Relaxed structures: SnSiGe2

In SnSiGe2, every Sn atom was replaced by Zr, Hf, Ta or Pb. Each began in the structure of SnSiGe2, and the atoms and the lattice relaxed within its symmetry.

ZrSiGe2 (P-4m2), unstable to distortion according to a learned potential, relaxed in r2SCAN (VASP):
{"group": "P-4m2", "cell": {"a": 4.002, "c": 6.256}, "sites": [["Ge", "2g", 0, 0.5, 0.281], ["Si", "1c", 0.5, 0.5, 0.5], ["Zr", "1a", 0, 0, 0]]}

ZrSiGe2 (P-4m2), unstable to distortion according to a learned potential, relaxed in LDA (GPAW):
{"group": "P-4m2", "cell": {"a": 3.875, "c": 6.351}, "sites": [["Ge", "2g", 0, 0.5, 0.2801], ["Si", "1c", 0.5, 0.5, 0.5], ["Zr", "1a", 0, 0, 0]]}

HfSiGe2 (P-4m2), unstable to distortion according to a learned potential, relaxed in r2SCAN (VASP):
{"group": "P-4m2", "cell": {"a": 4.015, "c": 6.14}, "sites": [["Ge", "2g", 0, 0.5, 0.2775], ["Hf", "1a", 0, 0, 0], ["Si", "1c", 0.5, 0.5, 0.5]]}

HfSiGe2 (P-4m2), unstable to distortion according to a learned potential, relaxed in PBEsol (VASP):
{"group": "P-4m2", "cell": {"a": 3.938, "c": 6.246}, "sites": [["Ge", "2g", 0, 0.5, 0.2785], ["Hf", "1a", 0, 0, 0], ["Si", "1c", 0.5, 0.5, 0.5]]}

HfSiGe2 (P-4m2), unstable to distortion according to a learned potential, relaxed in LDA (GPAW):
{"group": "P-4m2", "cell": {"a": 3.904, "c": 6.231}, "sites": [["Ge", "2g", 0, 0.5, 0.2777], ["Hf", "1a", 0, 0, 0], ["Si", "1c", 0.5, 0.5, 0.5]]}

TaSiGe2 (P-4m2), unstable to distortion according to a learned potential, relaxed in LDA (GPAW):
{"group": "P-4m2", "cell": {"a": 3.862, "c": 6.049}, "sites": [["Ge", "2g", 0, 0.5, 0.2652], ["Si", "1c", 0.5, 0.5, 0.5], ["Ta", "1a", 0, 0, 0]]}
